Orthorhombic WCu6Al5 from first principles

WCu6Al5 was built from TaRu6Al5 (Cmmm) by replacing Ru by Cu, then replacing Ta by W.

r2SCAN: meta-GGA DFT (our DFT code), gave the structure
HSE06: hybrid DFT (our DFT code), relaxed for itself
PBEsol: plane-wave DFT (our DFT code), relaxed for itself
PET-MAD-S 1.6: machine-learned potential, relaxed for itself

Computing times, on virtual CPUs of a shared AMD EPYC server
Method | k-points | One run
r2SCAN (our DFT code) | 8×8×5 | 78 s on 1 CPU
r2SCAN (VASP) | 8×8×5 | not given
PBEsol (our DFT code) | 8×8×5 | 59 s on 1 CPU
r2SCAN+rVV10+SOC (our DFT code) | 8×8×5 | 84 s on 2 CPUs
HSE06 (our DFT code) | 8×8×5 | 62 s on 8 CPUs
PET-MAD-S 1.6 | n/a | under 1 s on 1 CPU
One run is the wall time to compute the 12-atom cell from scratch, at fixed geometry with those k-points, plus any analysis of its bands, orbitals and charges, which differs between methods.

HSE06 tends to make a metal's bands too wide and its moments too large, so a GGA is often nearer to measurement. The density of states is a broadened average over interpolated bands, and can be 20% or more from the value at the Fermi level itself.

data_WCu6Al5
_symmetry_space_group_name_H-M 'Cmmm'
_symmetry_Int_Tables_number 65
_cell_length_a 4.056
_cell_length_b 12.638
_cell_length_c 6.166
_cell_angle_alpha 90
_cell_angle_beta 90
_cell_angle_gamma 90
loop_
_atom_site_label
_atom_site_fract_x
_atom_site_fract_y
_atom_site_fract_z
Al1 0 0 0.5
Al2 0 0.3546 0
Al3 0 0.3268 0.5
Cu1 0 0.5 0.2886
Cu2 0 0.1777 0.2333
W1 0 0 0

Property | r2SCAN | HSE06 | PBEsol | PET-MAD-S 1.6
Formation energy (eV/atom) | −0.083 | −0.061 | −0.084 | −0.073
Volume per atom (Å³) | 13.17 | 13.47 | 13.11 | 13.17
Bulk modulus (GPa) | n/a | n/a | 142 | 131
Density of states within 0.4 eV of E_F (states/eV per atom) | 0.35 | 0.26 | 0.39 | n/a
Highest phonon at Γ (cm⁻¹) | n/a | n/a | 401 | 401

It has no band gap in r2SCAN. It has none in HSE06 either. The force field EAM has no result, as it relaxes the crystal to another structure.

At 0 K, PBEsol finds no imaginary vibration at the zone centre.